Relaxed structures: In2GaAsSb2

In In2GaAsSb2, every Sb atom was replaced by P or Bi. Each began in the structure of In2GaAsSb2, and the atoms and the lattice relaxed within its symmetry.

In2GaAsSb2 (Imm2), relaxed in r2SCAN (our DFT code):
{"group": "Imm2", "cell": {"a": 4.416, "b": 13.327, "c": 6.262}, "sites": [["As", "2a", 0, 0, 0.2739], ["Ga", "2b", 0, 0.5, 0.9821], ["In", "4d", 0, 0.1559, 0.0113], ["Sb", "4d", 0, 0.3407, 0.2357]]}

In2GaAsSb2 (Imm2), relaxed in LDA (VASP):
{"group": "Imm2", "cell": {"a": 4.359, "b": 13.147, "c": 6.177}, "sites": [["As", "2a", 0, 0, 0.2742], ["Ga", "2b", 0, 0.5, 0.981], ["In", "4d", 0, 0.1561, 0.0116], ["Sb", "4d", 0, 0.3407, 0.2358]]}

In2GaAsP2 (Imm2), relaxed in r2SCAN (our DFT code):
{"group": "Imm2", "cell": {"a": 4.115, "b": 12.315, "c": 5.841}, "sites": [["As", "2a", 0, 0, 0.2752], ["Ga", "2b", 0, 0.5, 0.0116], ["In", "4d", 0, 0.1677, 0.9945], ["P", "4d", 0, 0.3406, 0.2371]]}

In2GaAsBi2 (Imm2), relaxed in PBEsol (our DFT code):
{"group": "Imm2", "cell": {"a": 4.461, "b": 13.562, "c": 6.397}, "sites": [["As", "2a", 0, 0, 0.2761], ["Bi", "4d", 0, 0.3398, 0.2335], ["Ga", "2b", 0, 0.5, 0.9741], ["In", "4d", 0, 0.1513, 0.0164]]}

In2GaAsBi2 (Imm2), relaxed in LDA (VASP):
{"group": "Imm2", "cell": {"a": 4.424, "b": 13.448, "c": 6.347}, "sites": [["As", "2a", 0, 0, 0.2758], ["Bi", "4d", 0, 0.3401, 0.2337], ["Ga", "2b", 0, 0.5, 0.9729], ["In", "4d", 0, 0.1517, 0.017]]}

In2GaAsBi2 (Imm2), held on the lattice of In2GaAsSb2, relaxed in r2SCAN (our DFT code):
{"group": "Imm2", "cell": {"a": 4.419, "b": 13.331, "c": 6.257}, "sites": [["As", "2a", 0, 0, 0.2786], ["Bi", "4d", 0, 0.3399, 0.2335], ["Ga", "2b", 0, 0.5, 0.974], ["In", "4d", 0, 0.1512, 0.0152]]}

In2GaAsBi2 (Imm2), held on the lattice of In2GaAsSb2, relaxed in PBEsol (our DFT code):
{"group": "Imm2", "cell": {"a": 4.402, "b": 13.267, "c": 6.225}, "sites": [["As", "2a", 0, 0, 0.2807], ["Bi", "4d", 0, 0.3394, 0.2327], ["Ga", "2b", 0, 0.5, 0.9731], ["In", "4d", 0, 0.1504, 0.0154]]}

In2GaAsBi2 (Imm2), held on the lattice of In2GaAsSb2, relaxed in LDA (VASP):
{"group": "Imm2", "cell": {"a": 4.363, "b": 13.151, "c": 6.171}, "sites": [["As", "2a", 0, 0, 0.2805], ["Bi", "4d", 0, 0.3397, 0.2327], ["Ga", "2b", 0, 0.5, 0.9716], ["In", "4d", 0, 0.1507, 0.0162]]}
